Relaxed structures: TaTe4

In TaTe4, every Te atom was replaced by S or Se. Each began in the structure of TaTe4, and the atoms and the lattice relaxed within its symmetry.

TaTe4 (P4/mcc), relaxed in WC (GPAW):
{"group": "P4/mcc", "cell": {"a": 6.5, "c": 6.778}, "sites": [["Ta", "2a", 0, 0, 0.25], ["Te", "8m", 0.1447, 0.3248, 0.5]]}

TaTe4 (P4/mcc), relaxed in SCAN (GPAW):
{"group": "P4/mcc", "cell": {"a": 6.549, "c": 6.869}, "sites": [["Ta", "2a", 0, 0, 0.25], ["Te", "8m", 0.1396, 0.3206, 0.5]]}

TaTe4 (P4/mcc), relaxed in vdW-DF-C09 (SIESTA):
{"group": "P4/mcc", "cell": {"a": 6.56, "c": 6.705}, "sites": [["Ta", "2a", 0, 0, 0.25], ["Te", "8m", 0.1499, 0.3274, 0.5]]}

TaS4 (P4/mcc), relaxed in r2SCAN (VASP):
{"group": "P4/mcc", "cell": {"a": 5.529, "c": 6.142}, "sites": [["S", "8m", 0.1253, 0.349, 0.5], ["Ta", "2a", 0, 0, 0.25]]}

TaS4 (P4/mcc), relaxed in WC (GPAW):
{"group": "P4/mcc", "cell": {"a": 5.478, "c": 6.096}, "sites": [["S", "8m", 0.1299, 0.3475, 0.5], ["Ta", "2a", 0, 0, 0.25]]}

TaS4 (P4/mcc), relaxed in SCAN (GPAW):
{"group": "P4/mcc", "cell": {"a": 5.521, "c": 6.116}, "sites": [["S", "8m", 0.1263, 0.3469, 0.5], ["Ta", "2a", 0, 0, 0.25]]}

TaS4 (P4/mcc), relaxed in vdW-DF-C09 (SIESTA):
{"group": "P4/mcc", "cell": {"a": 5.489, "c": 6.03}, "sites": [["S", "8m", 0.136, 0.3485, 0.5], ["Ta", "2a", 0, 0, 0.25]]}

TaSe4 (P4/mcc), relaxed in WC (GPAW):
{"group": "P4/mcc", "cell": {"a": 5.899, "c": 6.361}, "sites": [["Se", "8m", 0.1387, 0.3346, 0.5], ["Ta", "2a", 0, 0, 0.25]]}

TaSe4 (P4/mcc), relaxed in SCAN (GPAW):
{"group": "P4/mcc", "cell": {"a": 5.937, "c": 6.399}, "sites": [["Se", "8m", 0.1341, 0.333, 0.5], ["Ta", "2a", 0, 0, 0.25]]}

TaSe4 (P4/mcc), relaxed in vdW-DF-C09 (SIESTA):
{"group": "P4/mcc", "cell": {"a": 5.946, "c": 6.3}, "sites": [["Se", "8m", 0.1447, 0.336, 0.5], ["Ta", "2a", 0, 0, 0.25]]}
